Relaxed structures: TaWS2Se2

In TaWS2Se2, one Ta atom in 4 was replaced by Sc, V or Nb. All runs used one cell of 24 atoms, in which the atoms and the lattice relaxed.

TaWS2Se2 (P3m1), relaxed in PBE+D3(BJ) (VASP):
{"group": "P3m1", "cell": {"a": 3.29, "c": 12.383}, "sites": [["S", "1a", 0, 0, 0.3853], ["S", "1b", "1/3", "2/3", 0.618], ["Se", "1a", 0, 0, 0.1193], ["Se", "1b", "1/3", "2/3", 0.8768], ["Ta", "1b", "1/3", "2/3", 0.2607], ["W", "1a", 0, 0, 0.7399]]}

Sc substituting for Ta in TaWS2Se2 (P3m1), 1 in 4, relaxed in PBE+D3(BJ) (VASP):
{"group": "P3m1", "cell": {"a": 6.626, "c": 12.386}, "sites": [["S", "1a", 0, 0, 0.6181], ["S", "1b", "1/3", "2/3", 0.3791], ["S", "3d", 0.0006, 0.5003, 0.6181], ["S", "3d", 0.344, 0.172, 0.3882], ["Sc", "1a", 0, 0, 0.27], ["Se", "1a", 0, 0, 0.8753], ["Se", "1b", "1/3", "2/3", 0.1233], ["Se", "3d", 0.3349, 0.1675, 0.1176], ["Se", "3d", 0.5, 0.0001, 0.8756], ["Ta", "3d", 0.5068, 0.0137, 0.2596], ["W", "1b", "1/3", "2/3", 0.7395], ["W", "3d", 0.3334, 0.1667, 0.7391]]}

V substituting for Ta in TaWS2Se2 (P3m1), 1 in 4, spin-polarized, relaxed in PBE+D3(BJ) (VASP):
{"group": "P3m1", "cell": {"a": 6.546, "c": 12.357}, "sites": [["S", "1a", 0, 0, 0.6169], ["S", "1b", "1/3", "2/3", 0.3852], ["S", "3d", 0.0002, 0.5001, 0.6168], ["S", "3d", 0.3226, 0.1613, 0.3834], ["Se", "1a", 0, 0, 0.877], ["Se", "1b", "1/3", "2/3", 0.1214], ["Se", "3d", 0.3262, 0.1631, 0.1212], ["Se", "3d", 0.5001, 0.0001, 0.8773], ["Ta", "3d", 0.5023, 0.0047, 0.2619], ["V", "1a", 0, 0, 0.26], ["W", "1b", "1/3", "2/3", 0.7396], ["W", "3d", 0.3334, 0.1667, 0.7394]]}

Nb substituting for Ta in TaWS2Se2 (P3m1), 1 in 4, relaxed in PBE+D3(BJ) (VASP):
{"group": "P3m1", "cell": {"a": 6.579, "c": 12.375}, "sites": [["Nb", "1a", 0, 0, 0.2596], ["S", "1a", 0, 0, 0.6179], ["S", "1b", "1/3", "2/3", 0.3842], ["S", "3d", 0, 0.5, 0.6178], ["S", "3d", 0.3324, 0.1662, 0.3858], ["Se", "1a", 0, 0, 0.8768], ["Se", "1b", "1/3", "2/3", 0.1212], ["Se", "3d", 0.0001, 0.5001, 0.8769], ["Se", "3d", 0.3337, 0.1668, 0.1186], ["Ta", "3d", 0.5022, 0.0044, 0.2611], ["W", "1b", "1/3", "2/3", 0.7398], ["W", "3d", 0.3334, 0.1667, 0.7398]]}
